Relaxed structures: ScGaAl2Se6

One point defect at a time was put into ScGaAl2Se6: Ga-on-Al antisite (site 1 of 2); Xe interstitial. The perfect cell has 40 atoms. Its lattice was held, and the atoms relaxed.

A neutral Ga-on-Al antisite (site 1 of 2) in ScGaAl2Se6 (R3), 40-atom cell, relaxed in r2SCAN (VASP):
{"group": "R3", "cell": {"a": 13.07, "c": 17.641}, "sites": [["Al", "3a", 0, 0, 0.6526], ["Al", "9b", 0.0001, 0.5003, 0.1525], ["Al", "9b", 0.1664, 0.3334, 0.9852], ["Ga", "3a", 0, 0, 0.1481], ["Ga", "3a", 0, 0, 0.3488], ["Ga", "9b", 0.001, 0.5004, 0.3497], ["Sc", "3a", 0, 0, 0.8497], ["Sc", "9b", 0.1668, 0.3343, 0.1834], ["Se", "9b", 0.0127, 0.3377, 0.0817], ["Se", "9b", 0.0138, 0.8351, 0.0806], ["Se", "9b", 0.0202, 0.6783, 0.5839], ["Se", "9b", 0.0208, 0.1781, 0.5843], ["Se", "9b", 0.1559, 0.0086, 0.2518], ["Se", "9b", 0.1582, 0.1531, 0.7479], ["Se", "9b", 0.1585, 0.4796, 0.5845], ["Se", "9b", 0.1621, 0.6751, 0.0813]]}

A neutral Ga-on-Al antisite (site 1 of 2) in ScGaAl2Se6 (R3), 40-atom cell, relaxed in PBEsol (GPAW):
{"group": "R3", "cell": {"a": 13.022, "c": 17.521}, "sites": [["Al", "3a", 0, 0, 0.6532], ["Al", "9b", 0.0001, 0.5003, 0.1526], ["Al", "9b", 0.1664, 0.3336, 0.9856], ["Ga", "3a", 0, 0, 0.1483], ["Ga", "3a", 0, 0, 0.3486], ["Ga", "9b", 0.0011, 0.5006, 0.3496], ["Sc", "3a", 0, 0, 0.8503], ["Sc", "9b", 0.1668, 0.3345, 0.184], ["Se", "9b", 0.0136, 0.3376, 0.0818], ["Se", "9b", 0.0147, 0.8347, 0.081], ["Se", "9b", 0.0198, 0.6784, 0.5834], ["Se", "9b", 0.0205, 0.1782, 0.5838], ["Se", "9b", 0.1554, 0.0079, 0.2511], ["Se", "9b", 0.1573, 0.1522, 0.7481], ["Se", "9b", 0.159, 0.4799, 0.5841], ["Se", "9b", 0.1623, 0.6761, 0.0814]]}

A neutral Xe interstitial in ScGaAl2Se6 (R3), 40-atom cell, relaxed in r2SCAN (VASP):
41
Lattice="6.5351 -3.773 5.8803 0 7.546 5.8803 -6.5351 -3.773 5.8803" pbc="T T T"
Al -0.106 0.004 2.533
Se 1.146 -1.839 4.325
Se 0.855 1.475 4.255
Se -2.068 -0.078 4.497
Al -3.413 -1.879 5.516
Al -0.527 2.852 5.603
Al 3.308 -1.844 5.705
Ga 0.017 -0.415 5.964
Se 1.399 3.647 6.703
Se -4.409 -3.542 7.176
Se 2.222 -0.117 7.22
Se -1.302 -2.032 7.25
Se -4.394 -0.011 7.349
Se 2.264 -3.557 7.37
Se 5.313 -1.741 7.428
Se -1.094 1.632 7.519
Se -1.181 5.615 7.493
Al 2.924 2.201 7.863
Al -3.277 1.956 8.308
Al 0.094 -3.628 8.591
Sc -0.073 3.735 8.938
Sc -3.317 -1.845 9.006
Sc 3.29 -1.816 9.103
Se 1.551 1.896 10.015
Se -2.534 3.654 10.129
Se -2.01 -3.838 10.206
Xe -5.672 1.997 10.184
Se 0.959 -5.348 10.268
Se 0.899 -1.925 10.257
Se -2.32 0.271 10.261
Se 4.341 0.215 10.366
Se 4.539 3.769 10.812
Al 0.039 0.127 11.24
Ga -0.109 -3.659 11.996
Ga 3.268 1.94 11.98
Ga -2.815 2.072 12.117
Se -0.426 2.226 12.62
Se -1.22 -1.669 13.054
Se 1.932 0.01 13.092
Se -2.933 0.847 14.219
Sc -0.396 0.439 14.586

A neutral Xe interstitial in ScGaAl2Se6 (R3), 40-atom cell, relaxed in PBEsol (GPAW):
41
Lattice="6.5108 -3.759 5.8402 0 7.518 5.8402 -6.5108 -3.759 5.8402" pbc="T T T"
Al -0.107 -0.06 2.594
Se 1.124 -1.796 4.276
Se 0.846 1.533 4.26
Se -2.046 -0.086 4.404
Al -3.365 -1.882 5.506
Al -0.537 3.007 5.578
Al 3.314 -1.812 5.672
Ga 0.007 -0.33 5.952
Se 1.454 3.685 6.703
Se -4.417 -3.539 7.143
Se -1.324 -2.025 7.184
Se 2.221 -0.123 7.196
Se 2.239 -3.529 7.288
Se -4.34 -0.039 7.262
Se -1.15 5.549 7.307
Se 5.307 -1.76 7.379
Se -1.063 1.64 7.436
Al 2.938 2.167 7.876
Al -3.245 1.92 8.288
Al 0.07 -3.639 8.532
Sc -3.33 -1.859 8.942
Sc -0.08 3.736 8.876
Sc 3.293 -1.821 9.033
Se 1.482 1.886 9.959
Se -2.503 3.644 10.038
Se -1.997 -3.817 10.133
Xe -5.625 1.978 10.103
Se 0.979 -5.356 10.195
Se 0.906 -1.934 10.163
Se -2.345 0.253 10.157
Se 4.271 0.281 10.204
Se 4.548 3.755 10.725
Al -0.025 0.073 11.198
Ga -0.081 -3.662 11.905
Ga 3.166 1.919 11.909
Ga -2.878 2.042 12.064
Se -0.436 2.207 12.532
Se -1.185 -1.644 12.962
Se 1.914 -0.031 12.988
Se -2.889 0.814 14.235
Sc -0.33 0.444 14.483
